Relaxed structures: K3Ag2F7

One point defect at a time was put into K3Ag2F7: F vacancy (site 2 of 3); K vacancy (9-fold site); Ag vacancy. The perfect cell has 24 atoms. Its lattice was held, and the atoms relaxed.

A neutral F vacancy (site 2 of 3) in K3Ag2F7 (Ccce), 24-atom cell, relaxed in PBEsol:
23
Lattice="6.1127 0 0 0 0 6.1134 3.0563 -10.7819 0" pbc="T T T"
K 6.113 -10.642 0
Ag 3.056 -8.604 0
K 6.113 -6.835 0
F 3.056 -6.312 0
F 6.113 -4.362 0
K 3.056 -3.85 0
Ag 6.113 -2.22 0
F 6.113 -0.087 0
F 4.64 -8.624 1.438
F 7.753 -8.647 1.603
F 1.562 -2.272 1.577
F 4.55 -2.272 1.576
K 3.056 -10.722 3.057
F 6.113 -10.681 3.057
Ag 6.113 -8.544 3.057
K 3.056 -6.989 3.057
F 6.113 -6.355 3.057
K 6.113 -3.865 3.057
Ag 3.056 -2.179 3.057
F 4.472 -8.647 4.51
F 1.563 -2.272 4.537
F 4.551 -2.272 4.536
F 7.585 -8.624 4.675

A neutral K vacancy (9-fold site) in K3Ag2F7 (Ccce), 24-atom cell, relaxed in PBEsol:
23
Lattice="6.1127 0 0 0 0 6.1134 3.0563 -10.7819 0" pbc="T T T"
Ag 3.056 -8.692 0
K 6.113 -6.672 0
F 3.056 -6.531 0
F 6.113 -4.159 0
K 3.056 -3.94 0
Ag 6.113 -2.117 0
K 3.056 -0.055 0
F 6.113 -0.05 0
F 4.905 -8.762 1.356
F 4.597 -1.975 1.361
F 1.688 -1.983 1.549
F 7.986 -8.779 1.696
Ag 6.113 -8.729 3.057
K 3.056 -6.696 3.057
F 6.113 -6.684 3.057
F 3.056 -4.187 3.057
Ag 3.056 -2.13 3.057
K 6.113 -0.193 3.057
F 3.056 -0.028 3.057
F 4.239 -8.779 4.417
F 4.424 -1.983 4.564
F 7.32 -8.762 4.757
F 1.516 -1.975 4.753

A neutral K vacancy (9-fold site) in K3Ag2F7 (Ccce), 24-atom cell, relaxed in r2SCAN:
23
Lattice="6.1202 0 0 0 0 6.1198 3.0601 -10.8105 0" pbc="T T T"
Ag 3.06 -8.717 0
K 6.12 -6.703 0
F 3.06 -6.537 0
F 6.12 -4.163 0
K 3.06 -3.947 0
Ag 6.12 -2.123 0
F 6.12 -0.064 0
K 3.06 -0.038 0
F 4.857 -8.792 1.374
F 4.609 -1.978 1.358
F 1.7 -1.983 1.552
F 7.944 -8.813 1.678
Ag 6.12 -8.755 3.06
K 3.06 -6.728 3.06
F 6.12 -6.699 3.06
F 3.06 -4.192 3.06
Ag 3.06 -2.134 3.06
K 6.12 -0.17 3.06
F 3.06 -0.035 3.06
F 4.296 -8.813 4.442
F 4.42 -1.983 4.568
F 7.383 -8.792 4.746
F 1.511 -1.978 4.762

A neutral Ag vacancy in K3Ag2F7 (Ccce), 24-atom cell, relaxed in PBEsol:
23
Lattice="6.1127 0 0 0 0 6.1134 3.0563 -10.7819 0" pbc="T T T"
F 3.056 -10.587 0
Ag 3.056 -8.579 0
K 6.113 -6.85 0
F 3.056 -6.546 0
F 6.113 -4.419 0
K 3.056 -3.948 0
Ag 6.113 -2.113 0
K 3.056 -0.151 0
F 4.736 -2.05 1.374
F 1.372 -2.05 1.378
F 4.559 -8.635 1.502
F 7.609 -8.643 1.536
F 6.113 -10.633 3.057
Ag 6.113 -8.648 3.057
K 3.056 -6.821 3.057
F 6.113 -6.624 3.057
F 3.056 -4.447 3.057
K 6.113 -3.974 3.057
K 6.113 -0.159 3.057
F 4.616 -8.643 4.577
F 7.666 -8.635 4.612
F 1.377 -2.05 4.74
F 4.74 -2.05 4.735

A neutral Ag vacancy in K3Ag2F7 (Ccce), 24-atom cell, relaxed in r2SCAN:
23
Lattice="6.1202 0 0 0 0 6.1198 3.0601 -10.8105 0" pbc="T T T"
F 3.06 -10.613 0
Ag 3.06 -8.602 0
K 6.12 -6.873 0
F 3.06 -6.564 0
F 6.12 -4.427 0
K 3.06 -3.949 0
Ag 6.12 -2.114 0
K 3.06 -0.14 0
F 1.374 -2.046 1.371
F 4.751 -2.047 1.375
F 4.563 -8.665 1.487
F 7.615 -8.682 1.559
F 6.12 -10.675 3.06
Ag 6.12 -8.685 3.06
K 3.06 -6.841 3.06
F 6.12 -6.654 3.06
F 3.06 -4.447 3.06
K 6.12 -3.98 3.06
K 6.12 -0.145 3.06
F 4.626 -8.682 4.561
F 7.678 -8.665 4.633
F 1.369 -2.047 4.745
F 4.746 -2.046 4.749
